Relaxed structures: LiV2O4

A uniaxial stress strained LiV2O4 along [001]. Positive strain is tensile. The atoms and the rest of the lattice relaxed, so that the only stress is the imposed one.

LiV2O4 (Fd-3m), spin-polarized, unstable to distortion according to a learned potential, relaxed in PBEsol (Quantum ESPRESSO):
{"group": "Fd-3m", "origin": 2, "cell": {"a": 8.148}, "sites": [["Li", "8b", 0.125, 0.125, 0.625], ["O", "32e", 0.0097, 0.0097, 0.2403], ["V", "16c", 0, 0, 0]]}

LiV2O4 (Fd-3m), -1.5% uniaxial strain along [001], spin-polarized, relaxed in PBEsol (Quantum ESPRESSO):
{"group": "I4_1/amd", "origin": 2, "cell": {"a": 5.79, "c": 8.026}, "sites": [["Li", "4b", 0, 0.25, 0.375], ["O", "16h", 0, 0.0214, 0.7571], ["V", "8c", 0, 0, 0]]}

LiV2O4 (Fd-3m), -3% uniaxial strain along [001], spin-polarized, relaxed in PBEsol (Quantum ESPRESSO):
{"group": "I4_1/amd", "origin": 2, "cell": {"a": 5.819, "c": 7.903}, "sites": [["Li", "4b", 0, 0.25, 0.375], ["O", "16h", 0, 0.0234, 0.7544], ["V", "8c", 0, 0, 0]]}

LiV2O4 (Fd-3m), -4.5% uniaxial strain along [001], spin-polarized, relaxed in PBEsol (Quantum ESPRESSO):
{"group": "I4_1/amd", "origin": 2, "cell": {"a": 5.85, "c": 7.781}, "sites": [["Li", "4b", 0, 0.25, 0.375], ["O", "16h", 0, 0.0256, 0.7516], ["V", "8c", 0, 0, 0]]}

LiV2O4 (Fd-3m), -4.5% uniaxial strain along [001], other dimensions held, spin-polarized, relaxed in PBEsol (Quantum ESPRESSO):
{"group": "I4_1/amd", "origin": 2, "cell": {"a": 5.761, "c": 7.781}, "sites": [["Li", "4b", 0, 0.25, 0.375], ["O", "16h", 0, 0.022, 0.7518], ["V", "8c", 0, 0, 0]]}
